Hg4SSe3 (C2/m)

This crystal was derived from Pb4SSe3 (C2/m; itself made from Pb2STe by substitution) by replacing Pb by Hg.

r2SCAN: meta-GGA DFT (VASP), gave the structure
PBEsol: plane-wave DFT (VASP), relaxed for itself
MACE-MPA-0: machine-learned potential, relaxed for itself

Computing times, on virtual CPUs of a shared Intel Xeon server
Method | k-points | One run
r2SCAN (VASP) | 9×9×5 | not given
r2SCAN (GPAW) | 9×9×5 | 8.2 min on 8 CPUs
PBEsol (VASP) | 9×9×5 | not given
HSE06 (VASP) | 5×5×3 | not given
M06-SX (VASP) | 5×5×3 | not given
MACE-MPA-0 | n/a | under 1 s on 1 CPU
One run is the wall time to compute the 8-atom cell from scratch, at fixed geometry with those k-points, plus any analysis of its bands, orbitals and charges, which differs between methods.

A machine-learned potential finds that this structure, once disturbed, distorts and gains at least 113 meV per atom. The formation energy's elemental references include the S8 molecule. The density of states is a broadened average over interpolated bands, and can be 20% or more from the value at the Fermi level itself.

The crystal is monoclinic (C2/m). Its primitive cell in extended XYZ format, in Å:
8
Lattice="6.6826 -2.0092 0.0155 6.6826 2.0092 0.0155 -1.1982 0 6.8894" pbc="T T T"
S 6.084 0 3.46
Se 0 0 0
Se 9.743 0 1.773
Se 2.424 0 5.147
Hg 1.151 0 2.632
Hg 4.857 0 0.928
Hg 7.311 0 5.992
Hg 11.016 0 4.288

Method | Formation energy (eV/atom) | Volume per atom (Å³) | Bulk modulus (GPa) | Density of states at E_F (states/eV per atom)
r2SCAN | −0.083 | 23.13 | n/a | 0.46
PBEsol | −0.089 | 22.29 | n/a | 0.47
MACE-MPA-0 | −0.039 | 24.03 | 53 | n/a

It has no band gap in r2SCAN. In GPAW, r2SCAN gives a formation energy of −0.138 eV/atom.

At 0 K, MACE-MPA-0 finds it unstable, with imaginary vibration at the zone centre (down to 91i cm⁻¹).